Relaxed structures: PdNiGeSi

In PdNiGeSi, every Ni atom was replaced by Co, Ru or Pt. Each began in the structure of PdNiGeSi, and the atoms and the lattice relaxed within its symmetry.

PdCoGeSi (Pmn21), relaxed in PBE (VASP):
{"group": "Pmn2_1", "cell": {"a": 3.332, "b": 5.519, "c": 6.145}, "sites": [["Co", "2a", 0, 0.2614, 0.6955], ["Ge", "2a", 0, 0.9222, 0.4231], ["Pd", "2a", 0, 0.7485, 0.8076], ["Si", "2a", 0, 0.4469, 0.0739]]}

PdPtGeSi (Pmn21), relaxed in PBE (VASP):
{"group": "Pmn2_1", "cell": {"a": 3.61, "b": 5.744, "c": 6.155}, "sites": [["Ge", "2a", 0, 0.9325, 0.4206], ["Pd", "2a", 0, 0.746, 0.807], ["Pt", "2a", 0, 0.267, 0.6917], ["Si", "2a", 0, 0.4388, 0.0808]]}

PdPtGeSi (Pmn21), held on the lattice of PdNiGeSi, relaxed in PBE (VASP):
{"group": "Pmn2_1", "cell": {"a": 3.414, "b": 5.612, "c": 6.043}, "sites": [["Ge", "2a", 0, 0.9279, 0.4264], ["Pd", "2a", 0, 0.7511, 0.8105], ["Pt", "2a", 0, 0.2714, 0.6878], ["Si", "2a", 0, 0.4299, 0.0754]]}
